Relaxed structures: TaS2

In TaS2, every S atom was replaced by O, Se or Te. Each began in the structure of TaS2, and the atoms and the lattice relaxed within its symmetry.

TaS2 (R-3m), relaxed in rVV10 (our DFT code):
{"group": "R-3m", "cell": {"a": 3.404, "c": 36.075}, "sites": [["S", "6c", 0, 0, 0.2082], ["S", "6c", 0, 0, 0.373], ["Ta", "6c", 0, 0, 0.0824]]}

TaS2 (R-3m), relaxed in HSE06+D3(BJ) (our DFT code):
{"group": "R-3m", "cell": {"a": 3.304, "c": 34.641}, "sites": [["S", "6c", 0, 0, 0.2068], ["S", "6c", 0, 0, 0.3714], ["Ta", "6c", 0, 0, 0.0823]]}

TaS2 (R-3m), relaxed in optB88-vdW (CP2K):
{"group": "R-3m", "cell": {"a": 3.375, "c": 35.836}, "sites": [["S", "6c", 0, 0, 0.2083], ["S", "6c", 0, 0, 0.3731], ["Ta", "6c", 0, 0, 0.0823]]}

TaO2 (R-3m), unstable to distortion according to a learned potential, relaxed in rVV10 (our DFT code):
{"group": "R-3m", "cell": {"a": 3.088, "c": 27.62}, "sites": [["O", "6c", 0, 0, 0.2093], ["O", "6c", 0, 0, 0.3775], ["Ta", "6c", 0, 0, 0.0842]]}

TaO2 (R-3m), unstable to distortion according to a learned potential, relaxed in BEEF-vdW (VASP) (doubtful: it relaxed to a cell whose proportions differ from the given one's by over 8%):
{"group": "R-3m", "cell": {"a": 3.062, "c": 29.996}, "sites": [["O", "6c", 0, 0, 0.2124], ["O", "6c", 0, 0, 0.3799], ["Ta", "6c", 0, 0, 0.0837]]}

TaO2 (R-3m), unstable to distortion according to a learned potential, relaxed in r2SCAN+D3(BJ) (our DFT code):
{"group": "R-3m", "cell": {"a": 3.033, "c": 27.934}, "sites": [["O", "6c", 0, 0, 0.2101], ["O", "6c", 0, 0, 0.3781], ["Ta", "6c", 0, 0, 0.084]]}

TaO2 (R-3m), unstable to distortion according to a learned potential, relaxed in HSE06+D3(BJ) (our DFT code):
{"group": "R-3m", "cell": {"a": 3.007, "c": 27.539}, "sites": [["O", "6c", 0, 0, 0.2094], ["O", "6c", 0, 0, 0.3772], ["Ta", "6c", 0, 0, 0.084]]}

TaSe2 (R-3m), relaxed in rVV10 (our DFT code):
{"group": "R-3m", "cell": {"a": 3.527, "c": 38.385}, "sites": [["Se", "6c", 0, 0, 0.2074], ["Se", "6c", 0, 0, 0.3723], ["Ta", "6c", 0, 0, 0.0824]]}

TaSe2 (R-3m), relaxed in BEEF-vdW (VASP):
{"group": "R-3m", "cell": {"a": 3.505, "c": 40.562}, "sites": [["Se", "6c", 0, 0, 0.2101], ["Se", "6c", 0, 0, 0.3746], ["Ta", "6c", 0, 0, 0.0822]]}

TaSe2 (R-3m), relaxed in HSE06+D3(BJ) (our DFT code):
{"group": "R-3m", "cell": {"a": 3.406, "c": 36.612}, "sites": [["Se", "6c", 0, 0, 0.2059], ["Se", "6c", 0, 0, 0.3704], ["Ta", "6c", 0, 0, 0.0822]]}

TaTe2 (R-3m), relaxed in rVV10 (our DFT code):
{"group": "R-3m", "cell": {"a": 3.741, "c": 42.066}, "sites": [["Ta", "6c", 0, 0, 0.0826], ["Te", "6c", 0, 0, 0.207], ["Te", "6c", 0, 0, 0.3724]]}

TaTe2 (R-3m), relaxed in BEEF-vdW (VASP):
{"group": "R-3m", "cell": {"a": 3.708, "c": 43.498}, "sites": [["Ta", "6c", 0, 0, 0.0829], ["Te", "6c", 0, 0, 0.2082], ["Te", "6c", 0, 0, 0.3742]]}

TaTe2 (R-3m), relaxed in r2SCAN+D3(BJ) (our DFT code):
{"group": "R-3m", "cell": {"a": 3.688, "c": 41.781}, "sites": [["Ta", "6c", 0, 0, 0.0827], ["Te", "6c", 0, 0, 0.2075], ["Te", "6c", 0, 0, 0.373]]}

TaTe2 (R-3m), relaxed in HSE06+D3(BJ) (our DFT code):
{"group": "R-3m", "cell": {"a": 3.579, "c": 39.783}, "sites": [["Ta", "6c", 0, 0, 0.082], ["Te", "6c", 0, 0, 0.2052], ["Te", "6c", 0, 0, 0.3697]]}

TaTe2 (R-3m), relaxed in optB88-vdW (CP2K):
{"group": "R-3m", "cell": {"a": 3.765, "c": 42.494}, "sites": [["Ta", "6c", 0, 0, 0.0827], ["Te", "6c", 0, 0, 0.208], ["Te", "6c", 0, 0, 0.3735]]}

TaSe2 (R-3m), held on the lattice of TaS2, relaxed in rVV10 (our DFT code):
{"group": "R-3m", "cell": {"a": 3.404, "c": 36.075}, "sites": [["Se", "6c", 0, 0, 0.204], ["Se", "6c", 0, 0, 0.3688], ["Ta", "6c", 0, 0, 0.0823]]}

TaSe2 (R-3m), held on the lattice of TaS2, relaxed in BEEF-vdW (VASP):
{"group": "R-3m", "cell": {"a": 3.383, "c": 38.525}, "sites": [["Se", "6c", 0, 0, 0.2063], ["Se", "6c", 0, 0, 0.3716], ["Ta", "6c", 0, 0, 0.0826]]}

TaSe2 (R-3m), held on the lattice of TaS2, relaxed in r2SCAN+D3(BJ) (our DFT code):
{"group": "R-3m", "cell": {"a": 3.362, "c": 35.888}, "sites": [["Se", "6c", 0, 0, 0.2047], ["Se", "6c", 0, 0, 0.3694], ["Ta", "6c", 0, 0, 0.0822]]}

TaSe2 (R-3m), held on the lattice of TaS2, relaxed in HSE06+D3(BJ) (our DFT code):
{"group": "R-3m", "cell": {"a": 3.304, "c": 34.644}, "sites": [["Se", "6c", 0, 0, 0.2031], ["Se", "6c", 0, 0, 0.3673], ["Ta", "6c", 0, 0, 0.0819]]}
